Triclinic Ga4ScAl3O12 from first principles

Ga4ScAl3O12 was built from GaAlO3 (Cm; itself made from Ga2O3 by substitution) by replacing 25% of the Al by Sc in an ordered pattern.

How was it computed?
The geometry is from PBEsol (420 eV cutoff). Single-point runs followed with the hybrid HSE06.

Computing times, on virtual CPUs of a shared Intel Xeon (Granite Rapids) server
Method | k-points | One run
PBEsol | 4×3×4 | 2.2 min on 1 CPU
r2SCAN+rVV10 | 4×3×4 | 94 s on 2 CPUs
HSE06 | 2×2×2 | 4.4 min on 1 CPU
One run is the wall time to compute the 20-atom cell from scratch, at fixed geometry with those k-points, plus any analysis of its bands, orbitals and charges, which differs between methods.

Where are the atoms?
The crystal is triclinic, P1 (No. 1), with a = 6.069 Å, b = 6.319 Å, c = 6.509 Å, α = 71.8°, β = 62.2°, γ = 76.1°. Its sites are O (0.113, 0.022, 0.254), (0.623, 0.000, 0.263), (0.884, 0.982, 0.738), (0.377, 0.978, 0.759), (0.314, 0.659, 0.570), (0.788, 0.656, 0.568), (0.199, 0.335, 0.444), (0.691, 0.357, 0.434), (0.971, 0.330, 0.887), (0.475, 0.324, 0.894), (0.549, 0.682, 0.099), (0.012, 0.679, 0.098); Sc (0.175, 0.686, 0.305); Al (0.670, 0.684, 0.320), (0.146, 0.821, 0.793), (0.651, 0.818, 0.792); Ga (0.329, 0.313, 0.690), (0.829, 0.312, 0.683), (0.357, 0.173, 0.208), (0.846, 0.189, 0.203).

What does the calculation predict?
Property | Method and value
Band gap (eV) | PBEsol gives 3.12, HSE06 gives 5.01
Formation energy (eV/atom) | PBEsol gives −2.544
Volume per atom (Å³) | PBEsol gives 10.42

In PBEsol the gap is indirect; the valence edge is mainly O p; the conduction edge is mainly Ga s and O s.

What is known of its stability?
At 0 K, the machine-learned potential MACE-MPA-0 finds no imaginary vibration at the zone centre. Its PBEsol energy of mixing from GaAlO3 and GaScO3 in the Cm structure is −9 meV/atom.